Relaxed structures: InGaY4Sb6

In InGaY4Sb6, every Ga atom was replaced by B or Sc. Each began in the structure of InGaY4Sb6, and the atoms and the lattice relaxed within its symmetry.

InGaY4Sb6 (Cm), relaxed in r2SCAN+SOC:
{"group": "Cm", "cell": {"a": 15.516, "b": 4.897, "c": 11.069, "beta": 90.35}, "sites": [["Ga", "2a", 0.1199, 0, 0.2199], ["In", "2a", 0.1753, 0.5, 0.9854], ["Sb", "2a", 0.0387, 0.5, 0.1721], ["Sb", "2a", 0.1055, 0.5, 0.7504], ["Sb", "2a", 0.1836, 0, 0.4469], ["Sb", "2a", 0.2582, 0, 0.0475], ["Sb", "2a", 0.3757, 0.5, 0.7947], ["Sb", "2a", 0.4176, 0.5, 0.4106], ["Y", "2a", 0.0317, 0, 0.628], ["Y", "2a", 0.2596, 0.5, 0.5744], ["Y", "2a", 0.351, 0, 0.295], ["Y", "2a", 0.4431, 0, 0.9151]]}

InGaY4Sb6 (Cm), relaxed in HISS:
{"group": "Cm", "cell": {"a": 15.499, "b": 4.879, "c": 11.047, "beta": 90.19}, "sites": [["Ga", "2a", 0.1184, 0, 0.2217], ["In", "2a", 0.1769, 0.5, 0.9837], ["Sb", "2a", 0.04, 0.5, 0.1702], ["Sb", "2a", 0.1059, 0.5, 0.752], ["Sb", "2a", 0.1833, 0, 0.4457], ["Sb", "2a", 0.2567, 0, 0.049], ["Sb", "2a", 0.3752, 0.5, 0.7944], ["Sb", "2a", 0.4181, 0.5, 0.411], ["Y", "2a", 0.0318, 0, 0.6283], ["Y", "2a", 0.2595, 0.5, 0.5741], ["Y", "2a", 0.3519, 0, 0.2948], ["Y", "2a", 0.4423, 0, 0.9151]]}

InBY4Sb6 (Cm), unstable to distortion according to a learned potential, relaxed in PBEsol:
{"group": "Cm", "cell": {"a": 15.02, "b": 4.537, "c": 11.087, "beta": 91.93}, "sites": [["B", "2a", 0.1336, 0, 0.7778], ["In", "2a", 0.1675, 0.5, 0.0187], ["Sb", "2a", 0.0514, 0.5, 0.8066], ["Sb", "2a", 0.1098, 0.5, 0.2505], ["Sb", "2a", 0.1705, 0, 0.5755], ["Sb", "2a", 0.2501, 0, 0.9381], ["Sb", "2a", 0.3664, 0.5, 0.2051], ["Sb", "2a", 0.4286, 0.5, 0.5939], ["Y", "2a", 0.0267, 0, 0.3727], ["Y", "2a", 0.2603, 0.5, 0.4361], ["Y", "2a", 0.3494, 0, 0.7114], ["Y", "2a", 0.4456, 0, 0.0736]]}

InBY4Sb6 (Cm), unstable to distortion according to a learned potential, relaxed in r2SCAN+SOC:
{"group": "Cm", "cell": {"a": 15.317, "b": 4.702, "c": 11.066, "beta": 90.76}, "sites": [["B", "2a", 0.1328, 0, 0.777], ["In", "2a", 0.1722, 0.5, 0.0197], ["Sb", "2a", 0.052, 0.5, 0.8141], ["Sb", "2a", 0.1065, 0.5, 0.2504], ["Sb", "2a", 0.1741, 0, 0.5752], ["Sb", "2a", 0.2463, 0, 0.9357], ["Sb", "2a", 0.3705, 0.5, 0.2049], ["Sb", "2a", 0.4223, 0.5, 0.5904], ["Y", "2a", 0.0283, 0, 0.373], ["Y", "2a", 0.2576, 0.5, 0.4342], ["Y", "2a", 0.3533, 0, 0.7097], ["Y", "2a", 0.4441, 0, 0.0758]]}

InBY4Sb6 (Cm), unstable to distortion according to a learned potential, relaxed in HISS:
{"group": "Cm", "cell": {"a": 15.323, "b": 4.683, "c": 11.022, "beta": 90.89}, "sites": [["B", "2a", 0.1318, 0, 0.7761], ["In", "2a", 0.1753, 0.5, 0.0226], ["Sb", "2a", 0.0535, 0.5, 0.8166], ["Sb", "2a", 0.1067, 0.5, 0.2496], ["Sb", "2a", 0.1734, 0, 0.5765], ["Sb", "2a", 0.243, 0, 0.9329], ["Sb", "2a", 0.3699, 0.5, 0.2035], ["Sb", "2a", 0.4223, 0.5, 0.5897], ["Y", "2a", 0.0276, 0, 0.3724], ["Y", "2a", 0.2572, 0.5, 0.435], ["Y", "2a", 0.3544, 0, 0.7096], ["Y", "2a", 0.4448, 0, 0.0755]]}

InScY4Sb6 (Cm), relaxed in PBEsol:
{"group": "Cm", "cell": {"a": 15.065, "b": 5.039, "c": 10.879, "beta": 91.66}, "sites": [["In", "2a", 0.2193, 0.5, 0.0517], ["Sb", "2a", 0.0365, 0.5, 0.8576], ["Sb", "2a", 0.0969, 0.5, 0.2431], ["Sb", "2a", 0.1974, 0, 0.548], ["Sb", "2a", 0.2391, 0, 0.9272], ["Sb", "2a", 0.3782, 0.5, 0.2104], ["Sb", "2a", 0.425, 0.5, 0.5893], ["Sc", "2a", 0.0799, 0, 0.752], ["Y", "2a", 0.0415, 0, 0.3692], ["Y", "2a", 0.2585, 0.5, 0.4248], ["Y", "2a", 0.3643, 0, 0.7081], ["Y", "2a", 0.4233, 0, 0.0784]]}

InScY4Sb6 (Cm), relaxed in r2SCAN+SOC:
{"group": "Cm", "cell": {"a": 15.305, "b": 5.07, "c": 11.012, "beta": 91.51}, "sites": [["In", "2a", 0.219, 0.5, 0.0526], ["Sb", "2a", 0.0339, 0.5, 0.8561], ["Sb", "2a", 0.0984, 0.5, 0.2432], ["Sb", "2a", 0.1963, 0, 0.5476], ["Sb", "2a", 0.2405, 0, 0.9286], ["Sb", "2a", 0.3771, 0.5, 0.2095], ["Sb", "2a", 0.4253, 0.5, 0.5887], ["Sc", "2a", 0.0804, 0, 0.7528], ["Y", "2a", 0.0408, 0, 0.3686], ["Y", "2a", 0.2592, 0.5, 0.4257], ["Y", "2a", 0.3634, 0, 0.7074], ["Y", "2a", 0.4257, 0, 0.0793]]}

InScY4Sb6 (Cm), relaxed in HISS:
{"group": "Cm", "cell": {"a": 15.331, "b": 5.025, "c": 11.032, "beta": 91.87}, "sites": [["In", "2a", 0.2193, 0.5, 0.0542], ["Sb", "2a", 0.0328, 0.5, 0.8569], ["Sb", "2a", 0.0995, 0.5, 0.241], ["Sb", "2a", 0.1956, 0, 0.5483], ["Sb", "2a", 0.24, 0, 0.9291], ["Sb", "2a", 0.3766, 0.5, 0.2099], ["Sb", "2a", 0.4259, 0.5, 0.5873], ["Sc", "2a", 0.0804, 0, 0.7527], ["Y", "2a", 0.041, 0, 0.3684], ["Y", "2a", 0.2596, 0.5, 0.4255], ["Y", "2a", 0.3629, 0, 0.7079], ["Y", "2a", 0.4262, 0, 0.0787]]}
